Relaxed structures: Rh6PtGa

One point defect at a time was put into Rh6PtGa: Pt-on-Ga antisite; Ga-on-Rh antisite (next to 2 Ga, 2 Pt and 8 Rh); Ga-on-Pt antisite. The perfect cell has 32 atoms. Its lattice was held, and the atoms relaxed.

A neutral Pt-on-Ga antisite in Rh6PtGa (C2/m), 32-atom cell, relaxed in r2SCAN:
{"group": "C2/m", "cell": {"a": 15.306, "b": 7.673, "c": 8.516, "beta": 116.92}, "sites": [["Ga", "2a", 0, 0, 0], ["Ga", "4h", 0, 0.2495, 0.5], ["Pt", "2b", 0, 0.5, 0], ["Pt", "4f", 0.25, 0.25, 0.5], ["Pt", "4i", 0.2491, 0, 0.0009], ["Rh", "4i", 0.0609, 0.5, 0.7465], ["Rh", "4i", 0.0616, 0, 0.7477], ["Rh", "4i", 0.1242, 0.5, 0.5012], ["Rh", "4i", 0.1251, 0, 0.4984], ["Rh", "4i", 0.1843, 0, 0.2464], ["Rh", "4i", 0.1876, 0.5, 0.2484], ["Rh", "8j", 0.0607, 0.2497, 0.2506], ["Rh", "8j", 0.1242, 0.2476, 0.0002], ["Rh", "8j", 0.1844, 0.2504, 0.7467]]}

A neutral Pt-on-Ga antisite in Rh6PtGa (C2/m), 32-atom cell, relaxed in PBEsol:
{"group": "C2/m", "cell": {"a": 15.229, "b": 7.633, "c": 8.474, "beta": 116.92}, "sites": [["Ga", "2b", 0, 0.5, 0], ["Ga", "4h", 0, 0.2505, 0.5], ["Pt", "2a", 0, 0, 0], ["Pt", "4f", 0.25, 0.25, 0.5], ["Pt", "4i", 0.2491, 0.5, 0.0006], ["Rh", "4i", 0.0611, 0, 0.7469], ["Rh", "4i", 0.0617, 0.5, 0.7479], ["Rh", "4i", 0.1248, 0, 0.5009], ["Rh", "4i", 0.1255, 0.5, 0.4986], ["Rh", "4i", 0.1847, 0.5, 0.2466], ["Rh", "4i", 0.1875, 0, 0.2483], ["Rh", "8j", 0.061, 0.2502, 0.2505], ["Rh", "8j", 0.1244, 0.2519, 0], ["Rh", "8j", 0.1848, 0.2496, 0.7471]]}

A neutral Ga-on-Rh antisite (next to 2 Ga, 2 Pt and 8 Rh) in Rh6PtGa (C2/m), 32-atom cell, relaxed in r2SCAN:
32
Lattice="0 -7.6729 0 8.5161 0 0.0035 -3.4682 -3.8365 6.8221" pbc="T T T"
Pt 0.03 -7.673 0.008
Pt 4.254 -5.762 0.015
Pt 4.254 -1.911 0.015
Rh 5.997 -7.673 0.893
Rh 1.711 -5.733 0.908
Rh 5.964 -3.836 0.901
Rh 1.711 -1.94 0.908
Ga 3.432 -7.673 1.604
Rh -0.862 -5.762 1.712
Rh 3.391 -3.836 1.726
Rh -0.862 -1.911 1.712
Rh 0.909 -7.673 2.565
Rh 5.09 -5.747 2.591
Rh 0.805 -3.836 2.592
Rh 5.09 -1.926 2.591
Ga -1.708 -7.673 3.412
Ga 6.764 -3.836 3.405
Ga 2.497 -5.707 3.457
Ga 2.497 -1.966 3.457
Rh -0.056 -9.576 4.243
Rh 4.159 -7.673 4.176
Rh -0.056 -5.77 4.243
Rh 4.242 -3.836 4.267
Rh 5.906 -9.567 5.112
Rh 1.662 -7.673 5.094
Rh 5.906 -5.779 5.112
Rh 1.646 -3.836 5.132
Rh 3.342 -9.59 5.941
Rh -0.908 -7.673 5.949
Rh 3.342 -5.756 5.941
Rh -0.938 -3.836 5.886
Pt 5.024 -7.673 6.818

A neutral Ga-on-Rh antisite (next to 2 Ga, 2 Pt and 8 Rh) in Rh6PtGa (C2/m), 32-atom cell, relaxed in PBEsol:
32
Lattice="0 -7.6331 0 8.4744 0 0.0044 -3.4505 -3.8165 6.788" pbc="T T T"
Pt 0.027 -7.633 0.008
Pt 4.235 -5.728 0.011
Pt 4.235 -1.905 0.011
Rh 5.967 -7.633 0.881
Rh 1.702 -5.703 0.896
Rh 5.936 -3.817 0.889
Rh 1.702 -1.93 0.896
Ga 3.414 -7.633 1.604
Rh -0.854 -5.732 1.697
Rh 3.378 -3.817 1.71
Rh -0.854 -1.901 1.697
Rh 0.894 -7.633 2.552
Rh 5.065 -5.715 2.576
Rh 0.802 -3.817 2.576
Rh 5.065 -1.918 2.576
Ga -1.704 -7.633 3.393
Ga 2.486 -5.679 3.439
Ga 6.733 -3.817 3.391
Ga 2.486 -1.954 3.439
Rh -0.054 -9.527 4.224
Rh 4.15 -7.633 4.17
Rh -0.054 -5.739 4.224
Rh 4.219 -3.817 4.247
Rh 5.875 -9.52 5.094
Rh 1.652 -7.633 5.075
Rh 5.875 -5.747 5.094
Rh 1.635 -3.817 5.112
Rh 3.327 -9.541 5.916
Rh -0.905 -7.633 5.921
Rh 3.327 -5.725 5.916
Rh -0.932 -3.817 5.867
Pt 5.003 -7.633 6.786

A neutral Ga-on-Pt antisite in Rh6PtGa (C2/m), 32-atom cell, relaxed in r2SCAN:
{"group": "C2/m", "cell": {"a": 15.306, "b": 7.673, "c": 8.516, "beta": 116.92}, "sites": [["Ga", "2a", 0, 0, 0], ["Ga", "4f", 0.25, 0.25, 0.5], ["Ga", "4i", 0.2491, 0.5, 0], ["Pt", "2b", 0, 0.5, 0], ["Pt", "4h", 0, 0.2479, 0.5], ["Rh", "4i", 0.065, 0, 0.7567], ["Rh", "4i", 0.0653, 0.5, 0.753], ["Rh", "4i", 0.1255, 0.5, 0.5013], ["Rh", "4i", 0.1262, 0, 0.4986], ["Rh", "4i", 0.188, 0, 0.2505], ["Rh", "4i", 0.1895, 0.5, 0.2542], ["Rh", "8j", 0.0645, 0.2482, 0.2515], ["Rh", "8j", 0.1249, 0.2499, 0.0005], ["Rh", "8j", 0.1892, 0.2503, 0.7518]]}

A neutral Ga-on-Pt antisite in Rh6PtGa (C2/m), 32-atom cell, relaxed in PBEsol:
{"group": "C2/m", "cell": {"a": 15.229, "b": 7.633, "c": 8.474, "beta": 116.92}, "sites": [["Ga", "2a", 0, 0, 0], ["Ga", "4f", 0.25, 0.25, 0.5], ["Ga", "4i", 0.2492, 0.5, 0], ["Pt", "2b", 0, 0.5, 0], ["Pt", "4h", 0, 0.248, 0.5], ["Rh", "4i", 0.0648, 0.5, 0.7526], ["Rh", "4i", 0.0648, 0, 0.7562], ["Rh", "4i", 0.1251, 0.5, 0.5011], ["Rh", "4i", 0.1256, 0, 0.4991], ["Rh", "4i", 0.188, 0, 0.2509], ["Rh", "4i", 0.1894, 0.5, 0.2539], ["Rh", "8j", 0.0643, 0.2484, 0.2519], ["Rh", "8j", 0.1246, 0.2505, 0.0006], ["Rh", "8j", 0.189, 0.2504, 0.7515]]}
